Relaxed structures: ScVZn2

Shear strain was applied to ScVZn2 between [100] and [001]. The strain is the decrease of the right angle between them, in hundredths of a radian. Only the atoms relaxed in the strained cells.

ScVZn2 (P4/mmm), +1.2% shear strain between [100] and [001], spin-polarized, relaxed in PBEsol (VASP):
{"group": "P2/m", "cell": {"a": 3.226, "b": 3.226, "c": 6.036, "beta": 90.69}, "sites": [["Sc", "1e", 0.5, 0.5, 0], ["V", "1h", 0.5, 0.5, 0.5], ["Zn", "2m", 0.0004, 0, 0.72]]}

ScVZn2 (P4/mmm), +2.4% shear strain between [100] and [001], spin-polarized, relaxed in PBEsol (VASP):
{"group": "P2/m", "cell": {"a": 3.226, "b": 3.226, "c": 6.036, "beta": 91.38}, "sites": [["Sc", "1e", 0.5, 0.5, 0], ["V", "1h", 0.5, 0.5, 0.5], ["Zn", "2m", 0.0007, 0, 0.72]]}

ScVZn2 (P4/mmm), +3.6% shear strain between [100] and [001], spin-polarized, relaxed in PBEsol (VASP):
{"group": "P2/m", "cell": {"a": 3.227, "b": 3.226, "c": 6.037, "beta": 92.06}, "sites": [["Sc", "1e", 0.5, 0.5, 0], ["V", "1h", 0.5, 0.5, 0.5], ["Zn", "2m", 0.0011, 0, 0.7199]]}
